Relaxed structures: Sb4Se3Te3

In Sb4Se3Te3, one Te atom in 9 (3-fold site) was replaced by P or I. All runs used one cell of 30 atoms, in which the atoms and the lattice relaxed.

P substituting for Te (3-fold site) in Sb4Se3Te3 (P-1), 1 in 9, relaxed in PBEsol (VASP):
30
Lattice="0.8055 4.0929 -7.0682 -9.7273 -2.0317 0.0041 -0.8265 8.1999 7.0739" pbc="T T T"
Sb -7.069 3.952 -5.665
Sb -1.437 4.087 -5.017
P -5.77 2.074 -4.329
Te -9.316 4.112 -3.531
Te -3.349 4.068 -2.749
Te -3.341 8.177 -2.734
Sb -7.389 2.051 -2.219
Sb -7.555 6.175 -2.011
Sb -1.703 2.066 -1.291
Sb -1.692 6.123 -1.286
Sb -1.804 10.25 -1.307
Se -6.126 4.104 -0.773
Se -6.066 -0.027 -0.749
Se -6.119 8.25 -0.706
Se -0.007 0.003 -0.003
Se -0.048 4.094 0.009
Se -0.05 8.191 -0.004
Se -3.619 2.057 0.743
Se -3.629 6.145 0.739
Se -3.676 10.25 0.766
Sb -8.045 4.098 1.274
Sb -7.892 8.381 1.442
Sb -2.188 4.105 2.031
Sb -2.242 8.2 2.031
Te -6.428 2.059 2.754
Te -6.419 6.169 2.75
Te -0.432 6.157 3.539
Te -0.441 10.239 3.533
Te -4.177 8.243 4.314
Sb -8.338 6.176 5.049

I substituting for Te (3-fold site) in Sb4Se3Te3 (P-1), 1 in 9, relaxed in PBEsol (VASP):
30
Lattice="0.8273 4.229 -7.2497 -9.813 -2.131 0.0053 -0.7707 8.2764 7.1501" pbc="T T T"
Sb -1.328 4.204 -5.148
I -5.678 2.09 -4.49
Te 0.418 6.3 -3.647
Te -3.259 4.175 -2.796
Te -3.289 8.365 -2.841
Sb -7.533 6.228 -2.187
Sb -7.702 2.089 -2.016
Sb -1.795 6.26 -1.405
Sb -1.628 10.438 -1.396
Sb -1.715 2.052 -1.338
Se -6.217 8.276 -0.868
Se -6.299 0.001 -0.791
Se -6.229 4.123 -0.806
Se -9.699 6.217 -0.054
Se -9.701 2.034 -0.031
Se -3.543 6.228 0.738
Se -3.44 10.399 0.692
Se -3.534 2.066 0.768
Sb -8.155 8.165 1.142
Sb -8.177 0.056 1.259
Sb -8.005 4.144 1.316
Sb -2.234 4.149 2.093
Sb -2.134 8.314 2.054
Te -6.476 2.02 2.723
Te -6.47 6.226 2.725
Te -10.165 8.254 3.532
Te -10.163 4.074 3.556
Te -4.028 8.257 4.389
Sb -8.38 6.173 5.047
Se -0.789 8.268 7.147
